Relaxed structures: Ti2Pt2InSb

In Ti2Pt2InSb, a fraction x of the Sb atoms was replaced by Bi. Every composition used one cell of 12 atoms with 2 of these sites, and the atoms and the lattice relaxed.

Ti2Pt2InSb (I-42d), relaxed in AM05 (VASP):
{"group": "I-42d", "cell": {"a": 6.144, "c": 12.329}, "sites": [["In", "4a", 0, 0, 0], ["Pt", "8d", 0.2435, 0.75, 0.625], ["Sb", "4b", 0, 0, 0.5], ["Ti", "8c", 0, 0, 0.2453]]}

Ti2Pt2InSb (I-42d), relaxed in vdW-DF3-opt2 (Quantum ESPRESSO):
{"group": "I-42d", "cell": {"a": 6.182, "c": 12.411}, "sites": [["In", "4a", 0, 0, 0], ["Pt", "8d", 0.2448, 0.75, 0.625], ["Sb", "4b", 0, 0, 0.5], ["Ti", "8c", 0, 0, 0.2451]]}

Ti2Pt2InSb (I-42d), relaxed in r2SCAN+SOC (our DFT code):
{"group": "I-42d", "cell": {"a": 6.181, "c": 12.404}, "sites": [["In", "4a", 0, 0, 0], ["Pt", "8d", 0.2438, 0.75, 0.625], ["Sb", "4b", 0, 0, 0.5], ["Ti", "8c", 0, 0, 0.245]]}

Ti2Pt2InSb (I-42d), relaxed in B1WC (VASP):
{"group": "I-42d", "cell": {"a": 6.127, "c": 12.3}, "sites": [["In", "4a", 0, 0, 0], ["Pt", "8d", 0.2428, 0.75, 0.625], ["Sb", "4b", 0, 0, 0.5], ["Ti", "8c", 0, 0, 0.2451]]}

Ti4Pt4In2BiSb (I-4), relaxed in PBEsol (our DFT code):
{"group": "I-4", "cell": {"a": 6.187, "c": 12.413}, "sites": [["Bi", "2d", 0, 0.5, 0.75], ["In", "2a", 0, 0, 0], ["In", "2c", 0, 0.5, 0.25], ["Pt", "8g", 0.2444, 0.2495, 0.3773], ["Sb", "2b", 0, 0, 0.5], ["Ti", "4e", 0, 0, 0.2451], ["Ti", "4f", 0, 0.5, 0.0054]]}

Ti4Pt4In2BiSb (I-4), relaxed in AM05 (VASP):
{"group": "I-4", "cell": {"a": 6.18, "c": 12.401}, "sites": [["Bi", "2d", 0, 0.5, 0.75], ["In", "2a", 0, 0, 0], ["In", "2c", 0, 0.5, 0.25], ["Pt", "8g", 0.2443, 0.2491, 0.3774], ["Sb", "2b", 0, 0, 0.5], ["Ti", "4e", 0, 0, 0.2451], ["Ti", "4f", 0, 0.5, 0.0055]]}

Ti4Pt4In2BiSb (I-4), relaxed in vdW-DF3-opt2 (Quantum ESPRESSO):
{"group": "I-4", "cell": {"a": 6.22, "c": 12.483}, "sites": [["Bi", "2d", 0, 0.5, 0.75], ["In", "2a", 0, 0, 0], ["In", "2c", 0, 0.5, 0.25], ["Pt", "8g", 0.2442, 0.2506, 0.3774], ["Sb", "2b", 0, 0, 0.5], ["Ti", "4e", 0, 0, 0.2449], ["Ti", "4f", 0, 0.5, 0.0055]]}

Ti4Pt4In2BiSb (I-4), relaxed in r2SCAN+SOC (our DFT code):
{"group": "I-4", "cell": {"a": 6.215, "c": 12.478}, "sites": [["Bi", "2d", 0, 0.5, 0.75], ["In", "2a", 0, 0, 0], ["In", "2c", 0, 0.5, 0.25], ["Pt", "8g", 0.2443, 0.2495, 0.3774], ["Sb", "2b", 0, 0, 0.5], ["Ti", "4e", 0, 0, 0.2448], ["Ti", "4f", 0, 0.5, 0.0059]]}

Ti4Pt4In2BiSb (I-4), relaxed in B1WC (VASP):
{"group": "I-4", "cell": {"a": 6.161, "c": 12.371}, "sites": [["Bi", "2d", 0, 0.5, 0.75], ["In", "2a", 0, 0, 0], ["In", "2c", 0, 0.5, 0.25], ["Pt", "8g", 0.2444, 0.2483, 0.3773], ["Sb", "2b", 0, 0, 0.5], ["Ti", "4e", 0, 0, 0.2449], ["Ti", "4f", 0, 0.5, 0.0058]]}

Ti2Pt2InBi (I-42d), relaxed in HSE06 (our DFT code):
{"group": "I-42d", "cell": {"a": 6.232, "c": 12.515}, "sites": [["Bi", "4b", 0, 0, 0.5], ["In", "4a", 0, 0, 0], ["Pt", "8d", 0.246, 0.75, 0.125], ["Ti", "8c", 0, 0, 0.2434]]}

Ti2Pt2InBi (I-42d), relaxed in AM05 (VASP):
{"group": "I-42d", "cell": {"a": 6.218, "c": 12.474}, "sites": [["Bi", "4b", 0, 0, 0.5], ["In", "4a", 0, 0, 0], ["Pt", "8d", 0.2448, 0.75, 0.125], ["Ti", "8c", 0, 0, 0.2439]]}
